Orthorhombic Ca3Ir2Zn3 from first principles

The starting structure is a calculated one from the Open Quantum Materials Database.

Method
r2SCAN: meta-GGA DFT (our DFT code), gave the structure
HSE06: hybrid DFT (our DFT code), at the r2SCAN geometry
PBEsol: plane-wave DFT (our DFT code), relaxed for itself

Computing times, on virtual CPUs of a shared AMD EPYC server
Method | k-points | One run
r2SCAN (our DFT code) | 9×9×2 | 90 s on 2 CPUs
r2SCAN (VASP) | 9×9×2 | not given
PBEsol (our DFT code) | 9×9×2 | 81 s on 1 CPU
r2SCAN+SOC (our DFT code) | 9×9×2 | 1.9 min on 6 CPUs
MGGAC (VASP) | 9×9×2 | not given
HISS (our DFT code) | 9×9×2 | 1.7 min on 16 CPUs
HSE06 (our DFT code) | 9×9×2 | 53 s on 16 CPUs
One run is the wall time to compute the 16-atom cell from scratch, at fixed geometry with those k-points, plus any analysis of its bands, orbitals and charges, which differs between methods.

HSE06 tends to make a metal's bands too wide and its moments too large, so a GGA is often nearer to measurement. The density of states is a broadened average over interpolated bands, and can be 20% or more from the value at the Fermi level itself.

Structure
The crystal is orthorhombic (Cmcm). Its primitive cell in extended XYZ format, in Å:
16
Lattice="2.1589 -5.1706 0 2.1589 5.1706 0 0 0 15.2371" pbc="T T T"
Ca 2.159 -3.808 3.809
Ca 2.159 3.808 11.428
Ca 2.159 -0.791 1.579
Ca 2.159 0.791 13.658
Ca 2.159 0.791 9.197
Ca 2.159 -0.791 6.04
Zn 2.159 3.35 3.809
Zn 2.159 -3.35 11.428
Zn 2.159 -3.652 0.565
Zn 2.159 3.652 14.672
Zn 2.159 3.652 8.183
Zn 2.159 -3.652 7.054
Ir 2.159 -2.243 9.234
Ir 2.159 2.243 6.003
Ir 2.159 2.243 1.616
Ir 2.159 -2.243 13.622

Properties
Property | Method and value
Formation energy (eV/atom) | r2SCAN gives −0.422, PBEsol gives −0.333
Volume per atom (Å³) | r2SCAN gives 21.26, PBEsol gives 20.54
Bulk modulus (GPa) | PBEsol gives 60
Density of states within 0.4 eV of E_F (states/eV per atom) | r2SCAN gives 0.37, HSE06 gives 0.31, PBEsol gives 0.40
Shear modulus (GPa) | PBEsol gives 25
Debye temperature from elasticity (K) | PBEsol gives 227

It has no band gap in r2SCAN. It has none in HISS or HSE06 either.

Stability
At 0 K, PBEsol finds no imaginary vibration at the zone centre.